Trigonal Mg2Hg2SeTe3 from first principles

This crystal was derived from Cd2Hg2STe3 (R3m; itself made from CdTe by substitution) by replacing Cd by Zn, then replacing S by Se, then replacing Zn by Mg.

How was it computed?
VASP relaxed the cell in r2SCAN, with PBE PAW potentials (Mg, Se, Te, Hg), a 500 eV cutoff, Gaussian smearing of 0.1 eV. That geometry also served for the hybrid HSE06 (VASP). A copy was also relaxed with PBEsol (VASP).

Computing times, on virtual CPUs of a shared Intel Xeon server
Method | k-points | One run
r2SCAN (VASP) | 10×10×3 | 3.5 min on 12 CPUs
PBEsol (VASP) | 10×10×3 | 3.2 min on 2 CPUs
HSE06 (VASP) | 5×5×2 | 8.2 min on 16 CPUs
One run is the wall time to compute the 8-atom cell from scratch, at fixed geometry with those k-points, plus any analysis of its bands, orbitals and charges, which differs between methods.

Spin-orbit coupling is left out of the properties listed below, though the crystal holds Hg and Te.

What does the calculation predict?
Method | Band gap (eV) | Formation energy (eV/atom) | Volume per atom (Å³)
r2SCAN | 0.00 | −0.643 | 32.97
HSE06 | 0.41 | n/a | n/a
PBEsol | 0.00 | −0.500 | 32.39

It has no band gap in r2SCAN.

What is known of its stability?
At 0 K, the machine-learned potential MACE-MPA-0 finds no imaginary vibration in a supercell of 32 atoms.

Where are the atoms?
The crystal is trigonal (R3m). Its primitive cell in JSON:
{"lattice_angstrom": [[2.2774, -3.9445, 0.0], [-2.2774, -3.9445, 0.0], [0.0, 2.6297, -14.6799]], "species": ["Se", "Mg", "Mg", "Te", "Te", "Te", "Hg", "Hg"], "fractional": [[0.0617, 0.0617, 0.185], [0.0034, 0.0034, 0.0102], [0.498, 0.498, 0.4941], [0.811, 0.811, 0.433], [0.5616, 0.5616, 0.6848], [0.3161, 0.3161, 0.9483], [0.7464, 0.7464, 0.2391], [0.2518, 0.2518, 0.7555]]}